Relaxed structures from a DFT study of N on O's site in Ga2O3 (C2/m); threefold (two tetrahedral Ga neighbors) O site, neutral

They can include metastable forms, forms that only their symmetry keeps from distorting, and reference structures, such as a clean host or a free molecule. Many lattices were held, and may come from another functional.

A supercell with the defect (36 Ga, 1 N and 53 O atoms, net moment 1 μB), relaxed in r2SCAN:
90
Lattice="0 9.1397 0 7.5287 4.5699 -5.651 -10.8849 0 -5.6579" pbc="T T T"
O -3.645 6.094 -9.929
O -3.642 9.14 -9.931
O -3.645 12.185 -9.929
Ga -2.652 4.57 -9.637
Ga -2.648 7.617 -9.641
Ga -2.647 10.663 -9.641
O -5.913 4.571 -9.102
O 0.19 6.105 -9.103
O -5.908 7.624 -9.094
O 0.204 9.141 -9.105
O -5.908 10.658 -9.094
O 0.189 12.176 -9.104
O -2.191 4.57 -7.857
O -2.194 7.619 -7.859
O -2.195 10.66 -7.859
Ga -5.451 4.57 -7.324
Ga 0.674 6.113 -7.322
Ga -5.449 7.619 -7.317
Ga 0.682 9.141 -7.327
Ga -5.449 10.662 -7.317
Ga 0.674 12.169 -7.324
O -4.458 3.048 -7.026
N 1.707 4.571 -7.012
O -4.458 6.094 -7.027
O 1.687 7.631 -7.04
O -4.461 9.141 -6.994
O 1.687 10.651 -7.04
Ga -8.68 1.524 -6.71
Ga -2.549 3.045 -6.699
Ga -8.68 4.569 -6.708
Ga 3.637 4.57 -6.701
Ga -2.549 6.095 -6.699
Ga -8.68 7.615 -6.71
Ga 3.6 7.619 -6.695
Ga -2.544 9.14 -6.696
Ga 3.601 10.661 -6.696
O -6.79 1.521 -6.01
O -0.667 3.03 -6.011
O -6.789 4.57 -6.016
O 5.501 4.57 -6.004
O -0.668 6.11 -6.01
O -6.79 7.619 -6.01
O 5.501 7.624 -6.002
O -0.654 9.14 -6.013
O 5.501 10.656 -6.002
O -8.849 3.048 -5.311
O -2.714 4.57 -5.294
O -8.849 6.092 -5.312
O 3.455 6.116 -5.286
O -2.718 7.622 -5.291
O -8.852 9.14 -5.305
O 3.436 9.14 -5.294
O -2.718 10.658 -5.292
O 3.455 12.164 -5.286
Ga -6.959 3.049 -4.612
Ga -0.821 4.57 -4.617
Ga -6.958 6.092 -4.613
Ga 5.331 6.101 -4.597
Ga -0.817 7.617 -4.609
Ga -6.973 9.14 -4.603
Ga 5.33 9.14 -4.605
Ga -0.817 10.663 -4.609
Ga 5.331 12.18 -4.597
O 1.125 4.568 -4.388
O -5.048 3.045 -4.271
O -5.048 6.094 -4.271
O 1.098 7.616 -4.283
O 1.098 10.662 -4.283
O -5.066 9.14 -4.19
Ga -4.043 1.528 -3.975
Ga 2.102 3.04 -3.998
Ga -4.05 4.57 -3.981
Ga 2.102 6.098 -3.998
Ga -4.043 7.612 -3.974
Ga 2.094 9.139 -3.99
O -1.152 3.053 -3.452
O -1.152 6.087 -3.452
O -1.167 9.14 -3.449
O -3.529 1.539 -2.211
O 2.558 3.05 -2.218
O -3.563 4.57 -2.208
O 2.558 6.088 -2.218
O -3.528 7.6 -2.21
O 2.562 9.139 -2.21
Ga -0.704 3.047 -1.669
Ga -0.704 6.093 -1.669
Ga -0.698 9.14 -1.671
O 0.295 1.525 -1.381
O 0.3 4.57 -1.403
O 0.295 7.616 -1.381

A supercell with the defect (64 Ga, 1 N and 95 O atoms, net moment 1 μB), relaxed in r2SCAN:
160
Lattice="0 -12.1863 0 10.8849 0 5.6579 -2.7817 -6.0931 11.3065" pbc="T T T"
O -0.29 -10.661 1.38
O -0.288 -7.614 1.379
O -0.289 -4.572 1.379
O -0.29 -1.525 1.38
Ga 0.703 -12.186 1.672
Ga 0.707 -9.137 1.668
Ga 0.709 -6.093 1.67
Ga 0.707 -3.048 1.668
O 3.555 -10.652 2.206
O 3.57 -7.613 2.206
O 3.57 -4.574 2.206
O 3.555 -1.535 2.206
O 1.168 -9.136 3.448
O 1.174 -6.093 3.449
O 1.168 -3.05 3.448
O 1.166 -12.186 3.45
Ga 4.033 -10.642 3.987
Ga 4.04 -7.608 3.985
Ga 4.04 -4.578 3.984
Ga 4.033 -1.544 3.988
N 5.063 -12.186 4.298
O 5.043 -9.121 4.271
O 5.044 -6.093 4.276
O 5.043 -3.065 4.271
Ga 0.81 -13.712 4.607
Ga 6.993 -12.186 4.607
Ga 0.81 -10.659 4.607
Ga 6.956 -9.136 4.612
Ga 0.814 -7.614 4.61
Ga 6.956 -6.093 4.61
Ga 0.814 -4.571 4.61
Ga 6.956 -3.05 4.612
O 2.691 -13.726 5.299
O 8.856 -12.186 5.305
O 2.691 -10.646 5.299
O 8.855 -9.13 5.306
O 2.705 -7.613 5.299
O 8.85 -6.093 5.301
O 2.705 -4.573 5.299
O 8.855 -3.056 5.305
O 0.644 -12.186 6.011
O 6.809 -10.64 6.023
O 0.643 -9.135 6.015
O 6.79 -7.612 6.014
O 0.647 -6.093 6.014
O 6.79 -4.574 6.014
O 0.643 -3.052 6.014
O 6.809 -1.546 6.023
Ga 2.533 -12.187 6.689
Ga 8.686 -10.656 6.712
Ga 2.538 -9.138 6.7
Ga 8.684 -7.614 6.703
Ga 2.539 -6.094 6.702
Ga 8.684 -4.572 6.703
Ga 2.538 -3.049 6.7
Ga 8.685 -1.531 6.712
O 4.479 -12.187 6.925
O -1.688 -13.71 7.03
O -1.688 -10.663 7.03
O 4.453 -9.139 7.029
O -1.69 -7.616 7.033
O 4.451 -6.093 7.037
O -1.69 -4.571 7.033
O 4.453 -3.048 7.029
Ga -0.694 -15.234 7.323
Ga 5.457 -13.715 7.312
Ga -0.692 -12.186 7.322
Ga 5.457 -10.658 7.312
Ga -0.693 -9.139 7.323
Ga 5.45 -7.616 7.32
Ga -0.691 -6.093 7.323
Ga 5.45 -4.571 7.32
O 2.199 -13.704 7.858
O 8.328 -12.186 7.865
O 2.199 -10.669 7.858
O 8.328 -9.133 7.87
O 2.187 -7.616 7.865
O 8.324 -6.093 7.865
O 2.187 -4.571 7.865
O 8.328 -3.053 7.87
O -0.213 -15.233 9.098
O 5.907 -13.705 9.093
O -0.214 -12.186 9.097
O 5.907 -10.668 9.093
O -0.213 -9.139 9.098
O 5.912 -7.616 9.101
O -0.219 -6.093 9.1
O 5.912 -4.57 9.101
Ga 2.653 -13.71 9.639
Ga 8.791 -12.186 9.643
Ga 2.653 -10.663 9.639
Ga 8.793 -9.136 9.647
Ga 2.652 -7.616 9.643
Ga 8.79 -6.093 9.643
Ga 2.652 -4.57 9.643
Ga 8.793 -3.05 9.647
O 3.648 -15.233 9.932
O 9.785 -13.711 9.936
O 3.653 -12.186 9.911
O 9.785 -10.662 9.936
O 3.648 -9.139 9.932
O 9.787 -7.613 9.939
O 9.787 -4.573 9.939
O 3.643 -6.093 9.96
Ga -0.575 -16.755 10.26
Ga 5.559 -15.232 10.259
Ga -0.576 -13.709 10.258
Ga 5.561 -12.186 10.263
Ga -0.576 -10.663 10.258
Ga 5.559 -9.141 10.259
Ga -0.575 -7.617 10.261
Ga 5.561 -6.093 10.263
O 1.318 -13.71 10.949
O 1.318 -10.663 10.95
O 1.318 -16.76 10.956
O 7.449 -15.232 10.95
O 7.451 -12.186 10.95
O 7.449 -9.14 10.95
O 1.318 -7.612 10.956
O 7.451 -6.093 10.952
O -0.743 -15.23 11.659
O 5.392 -13.709 11.662
O -0.741 -12.186 11.659
O 5.392 -10.663 11.662
O -0.743 -9.142 11.659
O 5.391 -7.614 11.666
O -0.746 -6.093 11.663
O 5.391 -4.572 11.666
Ga 1.149 -15.231 12.353
Ga 7.285 -13.71 12.355
Ga 1.149 -12.187 12.351
Ga 7.285 -10.664 12.356
Ga 1.149 -9.142 12.353
Ga 7.284 -7.617 12.357
Ga 1.138 -6.093 12.363
Ga 7.284 -4.571 12.357
O 3.062 -15.234 12.69
O 3.063 -12.186 12.68
O 3.062 -9.138 12.69
O 3.047 -6.093 12.768
Ga 4.067 -16.751 12.988
Ga 4.059 -13.709 12.979
Ga 4.059 -10.663 12.979
Ga 4.067 -7.622 12.987
O 6.932 -15.232 13.514
O 6.929 -12.187 13.515
O 6.932 -9.142 13.514
O 6.93 -6.094 13.517
O 4.572 -16.739 14.754
O 4.535 -13.706 14.755
O 4.535 -10.666 14.755
O 4.572 -7.633 14.754
Ga 7.399 -15.232 15.294
Ga 7.4 -12.186 15.293
Ga 7.398 -9.141 15.294
Ga 7.406 -6.093 15.293
O 8.399 -16.754 15.583
O 8.399 -13.709 15.579
O 8.399 -10.664 15.579
O 8.399 -7.618 15.583

A supercell with the defect (36 Ga, 1 N and 53 O atoms, net moment 1 μB), relaxed in HSE06:
90
Lattice="0 9.1259 0 7.529 4.563 -5.6313 -10.8985 0 -5.6559" pbc="T T T"
O -3.656 6.084 -9.916
O -3.653 9.125 -9.918
O -3.656 12.167 -9.916
Ga -2.672 4.563 -9.624
Ga -2.668 7.605 -9.627
Ga -2.668 10.646 -9.627
O -5.906 4.563 -9.084
O 0.205 6.095 -9.079
O -5.901 7.612 -9.076
O 0.216 9.126 -9.081
O -5.901 10.641 -9.076
O 0.204 12.158 -9.08
O -2.22 4.563 -7.847
O -2.222 7.607 -7.85
O -2.222 10.644 -7.85
Ga -5.454 4.563 -7.309
Ga 0.672 6.106 -7.301
Ga -5.452 7.607 -7.302
Ga 0.684 9.127 -7.306
Ga -5.452 10.645 -7.302
Ga 0.673 12.147 -7.303
O -4.47 3.043 -7.012
N 1.701 4.564 -6.988
O -4.47 6.084 -7.012
O 1.679 7.619 -7.018
O -4.471 9.126 -6.983
O 1.679 10.635 -7.018
Ga -8.694 1.522 -6.707
Ga -2.558 3.04 -6.691
Ga -8.694 4.563 -6.706
Ga 3.635 4.563 -6.686
Ga -2.558 6.086 -6.691
Ga -8.694 7.604 -6.707
Ga 3.596 7.607 -6.681
Ga -2.553 9.126 -6.688
Ga 3.596 10.645 -6.682
O -6.802 1.519 -6.013
O -0.676 3.026 -6.007
O -6.802 4.563 -6.019
O 5.496 4.563 -5.997
O -0.677 6.1 -6.006
O -6.802 7.607 -6.014
O 5.498 7.613 -5.994
O -0.662 9.126 -6.01
O 5.498 10.64 -5.994
O -8.859 3.043 -5.299
O -2.719 4.563 -5.276
O -8.859 6.082 -5.299
O 3.455 6.107 -5.261
O -2.723 7.61 -5.275
O -8.86 9.126 -5.292
O 3.435 9.126 -5.271
O -2.723 10.642 -5.275
O 3.455 12.144 -5.261
Ga -6.967 3.044 -4.607
Ga -0.827 4.563 -4.603
Ga -6.967 6.083 -4.607
Ga 5.33 6.091 -4.579
Ga -0.822 7.605 -4.597
Ga -6.98 9.126 -4.598
Ga 5.33 9.126 -4.588
Ga -0.822 10.647 -4.597
Ga 5.33 12.161 -4.578
O 1.122 4.562 -4.375
O -5.053 3.041 -4.273
O -5.053 6.085 -4.273
O 1.096 7.605 -4.277
O 1.096 10.646 -4.277
O -5.069 9.126 -4.201
Ga -4.058 1.525 -3.976
Ga 2.091 3.036 -3.992
Ga -4.065 4.563 -3.981
Ga 2.091 6.089 -3.992
Ga -4.058 7.601 -3.976
Ga 2.084 9.125 -3.985
O -1.137 3.048 -3.441
O -1.137 6.078 -3.441
O -1.152 9.126 -3.438
O -3.556 1.537 -2.215
O 2.538 3.045 -2.216
O -3.589 4.563 -2.212
O 2.538 6.08 -2.216
O -3.556 7.589 -2.215
O 2.542 9.126 -2.208
Ga -0.697 3.043 -1.662
Ga -0.697 6.084 -1.662
Ga -0.691 9.126 -1.665
O 0.292 1.522 -1.374
O 0.297 4.563 -1.392
O 0.292 7.605 -1.374

A supercell with the defect (36 Ga, 1 N and 53 O atoms, net moment 1 μB), relaxed in PBEsol:
90
Lattice="0 9.148 0 7.5225 4.574 -5.6366 -10.8866 0 -5.6577" pbc="T T T"
O -3.652 6.099 -9.918
O -3.648 9.147 -9.921
O -3.652 12.196 -9.917
Ga -2.664 4.574 -9.625
Ga -2.659 7.623 -9.629
Ga -2.659 10.672 -9.629
O -5.926 4.575 -9.092
O 0.175 6.111 -9.084
O -5.919 7.631 -9.083
O 0.188 9.149 -9.09
O -5.919 10.667 -9.083
O 0.174 12.187 -9.086
O -2.197 7.626 -7.851
O -2.197 10.668 -7.851
O -2.192 4.573 -7.85
Ga -5.452 4.574 -7.318
Ga 0.681 6.112 -7.307
Ga -5.451 7.626 -7.309
Ga 0.68 9.15 -7.316
Ga -5.451 10.671 -7.309
Ga 0.682 12.188 -7.31
O -4.464 3.05 -7.02
N 1.706 4.576 -6.983
O -4.464 6.099 -7.02
O 1.682 7.639 -7.03
O -4.469 9.149 -6.979
O 1.682 10.661 -7.03
Ga -8.684 1.525 -6.711
Ga -2.553 3.046 -6.698
Ga -8.681 4.573 -6.708
Ga 3.625 4.573 -6.692
Ga -2.553 6.101 -6.698
Ga -8.684 7.622 -6.711
Ga 3.596 7.626 -6.687
Ga -2.549 9.147 -6.692
Ga 3.596 10.669 -6.687
O -6.793 1.522 -6.004
O -0.672 3.032 -6.005
O -6.792 4.574 -6.011
O 5.492 4.574 -5.991
O -0.673 6.116 -6.004
O -6.793 7.626 -6.004
O 5.498 7.632 -5.989
O -0.658 9.148 -6.005
O 5.498 10.664 -5.989
O -8.853 3.051 -5.312
O -2.721 4.574 -5.291
O -8.853 6.098 -5.312
O 3.452 6.126 -5.275
O -2.724 7.63 -5.287
O -8.855 9.148 -5.304
O 3.431 9.148 -5.285
O -2.723 10.669 -5.287
O 3.453 12.17 -5.275
Ga -6.962 3.05 -4.605
Ga -0.829 4.574 -4.615
Ga -6.962 6.099 -4.606
Ga 5.325 6.106 -4.583
Ga -0.822 7.624 -4.601
Ga -6.978 9.149 -4.593
Ga 5.325 9.149 -4.591
Ga -0.822 10.672 -4.602
Ga 5.325 12.191 -4.583
O 1.128 4.572 -4.405
O -5.05 3.048 -4.268
O -5.05 6.1 -4.267
O 1.095 7.623 -4.276
O 1.095 10.67 -4.276
O -5.07 9.148 -4.174
Ga -4.048 1.53 -3.97
Ga 2.097 3.04 -3.994
Ga -4.057 4.574 -3.978
Ga 2.097 6.105 -3.994
Ga -4.048 7.618 -3.97
Ga 2.087 9.146 -3.983
O -1.157 3.058 -3.449
O -1.157 6.091 -3.45
O -1.177 9.149 -3.446
O -3.518 1.542 -2.211
O 2.56 3.053 -2.216
O -3.554 4.573 -2.21
O 2.56 6.093 -2.216
O -3.517 7.604 -2.211
O 2.567 9.147 -2.207
Ga -0.701 3.05 -1.669
Ga -0.701 6.099 -1.669
Ga -0.699 9.148 -1.671
O 0.292 1.525 -1.382
O 0.301 4.574 -1.41
O 0.292 7.624 -1.382
